Relaxed structures: Sc4AgZn

In Sc4AgZn, one Zn atom in 4 was replaced by Al or Cd. All runs used one cell of 24 atoms, in which the atoms and the lattice relaxed.

Sc4AgZn (P4/mmm), relaxed in GAM (VASP):
{"group": "P4/mmm", "cell": {"a": 3.319, "c": 12.065}, "sites": [["Ag", "1a", 0, 0, 0], ["Sc", "2g", 0, 0, 0.3535], ["Sc", "2h", 0.5, 0.5, 0.1622], ["Zn", "1d", 0.5, 0.5, 0.5]]}

Sc4AgZn (P4/mmm), relaxed in HSE06 (our DFT code):
{"group": "P4/mmm", "cell": {"a": 3.309, "c": 11.903}, "sites": [["Ag", "1a", 0, 0, 0], ["Sc", "2g", 0, 0, 0.3589], ["Sc", "2h", 0.5, 0.5, 0.1524], ["Zn", "1d", 0.5, 0.5, 0.5]]}

Sc4AgZn (P4/mmm), relaxed in HISS (our DFT code):
{"group": "P4/mmm", "cell": {"a": 3.304, "c": 11.961}, "sites": [["Ag", "1a", 0, 0, 0], ["Sc", "2g", 0, 0, 0.3599], ["Sc", "2h", 0.5, 0.5, 0.1517], ["Zn", "1d", 0.5, 0.5, 0.5]]}

Al substituting for Zn in Sc4AgZn (P4/mmm), 1 in 4, relaxed in r2SCAN (our DFT code):
{"group": "I4/mmm", "cell": {"a": 6.59, "c": 23.732}, "sites": [["Ag", "8f", 0.25, 0.25, 0.25], ["Al", "2b", 0, 0, 0.5], ["Sc", "4e", 0, 0, 0.1741], ["Sc", "4e", 0, 0, 0.3278], ["Sc", "8g", 0, 0.5, 0.1737], ["Sc", "16m", 0.2481, 0.2481, 0.0722], ["Zn", "2a", 0, 0, 0], ["Zn", "4c", 0, 0.5, 0]]}

Al substituting for Zn in Sc4AgZn (P4/mmm), 1 in 4, relaxed in PBEsol (our DFT code):
{"group": "I4/mmm", "cell": {"a": 6.508, "c": 23.458}, "sites": [["Ag", "8f", 0.25, 0.25, 0.25], ["Al", "2b", 0, 0, 0.5], ["Sc", "4e", 0, 0, 0.1732], ["Sc", "4e", 0, 0, 0.3286], ["Sc", "8g", 0, 0.5, 0.173], ["Sc", "16m", 0.248, 0.248, 0.0732], ["Zn", "2a", 0, 0, 0], ["Zn", "4c", 0, 0.5, 0]]}

Al substituting for Zn in Sc4AgZn (P4/mmm), 1 in 4, relaxed in GAM (VASP):
{"group": "I4/mmm", "cell": {"a": 6.625, "c": 24.114}, "sites": [["Ag", "8f", 0.25, 0.25, 0.25], ["Al", "2b", 0, 0, 0.5], ["Sc", "4e", 0, 0, 0.169], ["Sc", "4e", 0, 0, 0.3323], ["Sc", "8g", 0, 0.5, 0.169], ["Sc", "16m", 0.2493, 0.2493, 0.427], ["Zn", "2a", 0, 0, 0], ["Zn", "4c", 0, 0.5, 0]]}

Al substituting for Zn in Sc4AgZn (P4/mmm), 1 in 4, relaxed in HSE06 (our DFT code):
{"group": "I4/mmm", "cell": {"a": 6.622, "c": 23.81}, "sites": [["Ag", "8f", 0.25, 0.25, 0.25], ["Al", "2b", 0, 0, 0.5], ["Sc", "4e", 0, 0, 0.1745], ["Sc", "4e", 0, 0, 0.3275], ["Sc", "8g", 0, 0.5, 0.1739], ["Sc", "16m", 0.2485, 0.2485, 0.0711], ["Zn", "2a", 0, 0, 0], ["Zn", "4c", 0, 0.5, 0]]}

Al substituting for Zn in Sc4AgZn (P4/mmm), 1 in 4, relaxed in HISS (our DFT code):
{"group": "I4/mmm", "cell": {"a": 6.611, "c": 23.95}, "sites": [["Ag", "8f", 0.25, 0.25, 0.25], ["Al", "2b", 0, 0, 0.5], ["Sc", "4e", 0, 0, 0.1747], ["Sc", "4e", 0, 0, 0.327], ["Sc", "8g", 0, 0.5, 0.1742], ["Sc", "16m", 0.2484, 0.2484, 0.0707], ["Zn", "2a", 0, 0, 0], ["Zn", "4c", 0, 0.5, 0]]}

Cd substituting for Zn in Sc4AgZn (P4/mmm), 1 in 4, relaxed in r2SCAN (our DFT code):
{"group": "I4/mmm", "cell": {"a": 6.612, "c": 23.821}, "sites": [["Ag", "8f", 0.25, 0.25, 0.25], ["Cd", "2b", 0, 0, 0.5], ["Sc", "4e", 0, 0, 0.1744], ["Sc", "4e", 0, 0, 0.326], ["Sc", "8g", 0, 0.5, 0.174], ["Sc", "16m", 0.2442, 0.2442, 0.0738], ["Zn", "2a", 0, 0, 0], ["Zn", "4c", 0, 0.5, 0]]}

Cd substituting for Zn in Sc4AgZn (P4/mmm), 1 in 4, relaxed in PBEsol (our DFT code):
{"group": "I4/mmm", "cell": {"a": 6.536, "c": 23.463}, "sites": [["Ag", "8f", 0.25, 0.25, 0.25], ["Cd", "2b", 0, 0, 0.5], ["Sc", "4e", 0, 0, 0.1738], ["Sc", "4e", 0, 0, 0.327], ["Sc", "8g", 0, 0.5, 0.1732], ["Sc", "16m", 0.2444, 0.2444, 0.0747], ["Zn", "2a", 0, 0, 0], ["Zn", "4c", 0, 0.5, 0]]}

Cd substituting for Zn in Sc4AgZn (P4/mmm), 1 in 4, relaxed in GAM (VASP):
{"group": "I4/mmm", "cell": {"a": 6.666, "c": 24.265}, "sites": [["Ag", "8f", 0.25, 0.25, 0.25], ["Cd", "2b", 0, 0, 0.5], ["Sc", "4e", 0, 0, 0.1707], ["Sc", "4e", 0, 0, 0.3307], ["Sc", "8g", 0, 0.5, 0.1699], ["Sc", "16m", 0.2448, 0.2448, 0.0757], ["Zn", "2a", 0, 0, 0], ["Zn", "4c", 0, 0.5, 0]]}

Cd substituting for Zn in Sc4AgZn (P4/mmm), 1 in 4, relaxed in HSE06 (our DFT code):
{"group": "I4/mmm", "cell": {"a": 6.643, "c": 23.945}, "sites": [["Ag", "8f", 0.25, 0.25, 0.25], ["Cd", "2b", 0, 0, 0.5], ["Sc", "4e", 0, 0, 0.1748], ["Sc", "4e", 0, 0, 0.3258], ["Sc", "8g", 0, 0.5, 0.1744], ["Sc", "16m", 0.2446, 0.2446, 0.073], ["Zn", "2a", 0, 0, 0], ["Zn", "4c", 0, 0.5, 0]]}

Cd substituting for Zn in Sc4AgZn (P4/mmm), 1 in 4, relaxed in HISS (our DFT code):
{"group": "I4/mmm", "cell": {"a": 6.598, "c": 24.293}, "sites": [["Ag", "8f", 0.25, 0.25, 0.25], ["Cd", "2b", 0, 0, 0.5], ["Sc", "4e", 0, 0, 0.1753], ["Sc", "4e", 0, 0, 0.3253], ["Sc", "8g", 0, 0.5, 0.1748], ["Sc", "16m", 0.2447, 0.2447, 0.0732], ["Zn", "2a", 0, 0, 0], ["Zn", "4c", 0, 0.5, 0]]}
